Relaxed structures: Pb3O4

In Pb3O4, a fraction x of the Pb atoms was replaced by Ge. Every composition used one cell of 28 atoms with 12 of these sites, and the atoms and the lattice relaxed.

Pb3O4 (P42/mbc), relaxed in PBEsol (GPAW):
{"group": "P4_2/mbc", "cell": {"a": 8.819, "c": 6.642}, "sites": [["O", "8g", 0.1721, 0.3279, 0.25], ["O", "8h", 0.0934, 0.6366, 0.5], ["Pb", "4d", 0, 0.5, 0.25], ["Pb", "8h", 0.1432, 0.1633, 0.5]]}

Pb2GeO4 (Pmc21), relaxed in PBEsol (GPAW):
{"group": "Pmc2_1", "cell": {"a": 6.543, "b": 8.54, "c": 8.53}, "sites": [["Ge", "2a", 0, 0.4242, 0.1761], ["Ge", "2b", 0.5, 0.0573, 0.1602], ["O", "2a", 0, 0.1405, 0.3702], ["O", "2a", 0, 0.3482, 0.6407], ["O", "2b", 0.5, 0.1153, 0.381], ["O", "2b", 0.5, 0.3972, 0.5747], ["O", "4c", 0.2237, 0.4395, 0.3203], ["O", "4c", 0.2783, 0.0912, 0.6839], ["Pb", "2a", 0, 0.1324, 0.8507], ["Pb", "2b", 0.5, 0.396, 0.8616], ["Pb", "4c", 0.2502, 0.2521, 0.4882]]}

Pb7Ge5O16 (Pm), relaxed in PBEsol (GPAW):
{"group": "Pm", "cell": {"a": 8.443, "b": 6.467, "c": 8.626, "beta": 90.26}, "sites": [["Ge", "1a", 0.3289, 0, 0.1782], ["Ge", "1a", 0.8187, 0, 0.3281], ["Ge", "1b", 0.1691, 0.5, 0.3237], ["Ge", "1b", 0.3424, 0.5, 0.8121], ["Ge", "1b", 0.8451, 0.5, 0.6906], ["O", "1a", 0.1353, 0, 0.9017], ["O", "1a", 0.351, 0, 0.4045], ["O", "1a", 0.6339, 0, 0.6052], ["O", "1a", 0.8588, 0, 0.1022], ["O", "1b", 0.1191, 0.5, 0.8665], ["O", "1b", 0.4077, 0.5, 0.3528], ["O", "1b", 0.6193, 0.5, 0.6292], ["O", "1b", 0.9184, 0.5, 0.1442], ["O", "2c", 0.1894, 0.2469, 0.1886], ["O", "2c", 0.3207, 0.2714, 0.6689], ["O", "2c", 0.6696, 0.2238, 0.3095], ["O", "2c", 0.8172, 0.275, 0.8378], ["Pb", "1a", 0.1445, 0, 0.6256], ["Pb", "1a", 0.6456, 0, 0.8741], ["Pb", "1b", 0.6354, 0.5, 0.1434], ["Pb", "2c", 0.0099, 0.2514, 0.0048], ["Pb", "2c", 0.5066, 0.2502, 0.4993]]}

PbGe11O16 (C222), relaxed in PBEsol (GPAW):
{"group": "C222", "cell": {"a": 11.378, "b": 11.53, "c": 5.869}, "sites": [["Ge", "2a", 0, 0, 0], ["Ge", "2c", 0, 0.5, 0.5], ["Ge", "2d", 0, 0, 0.5], ["Ge", "8l", 0.0918, 0.2535, 0.2571], ["Ge", "8l", 0.2354, 0.0923, 0.744], ["O", "4e", 0.1674, 0, 0], ["O", "4f", 0.1655, 0, 0.5], ["O", "4g", 0, 0.3126, 0], ["O", "4h", 0, 0.3301, 0.5], ["O", "8l", 0.0112, 0.1095, 0.7479], ["O", "8l", 0.121, 0.4861, 0.2757], ["Pb", "2b", 0, 0.5, 0]]}

Ge3O4 (P42/mbc), relaxed in r2SCAN (VASP):
{"group": "P4_2/mbc", "cell": {"a": 8.04, "c": 5.658}, "sites": [["Ge", "4d", 0, 0.5, 0.25], ["Ge", "8h", 0.1479, 0.167, 0.5], ["O", "8g", 0.1683, 0.3317, 0.25], ["O", "8h", 0.1025, 0.6207, 0.5]]}

Ge3O4 (P42/mbc), relaxed in PBEsol (GPAW):
{"group": "P4_2/mbc", "cell": {"a": 7.998, "c": 5.694}, "sites": [["Ge", "4d", 0, 0.5, 0.25], ["Ge", "8h", 0.1447, 0.1654, 0.5], ["O", "8g", 0.1689, 0.3311, 0.25], ["O", "8h", 0.1019, 0.6241, 0.5]]}
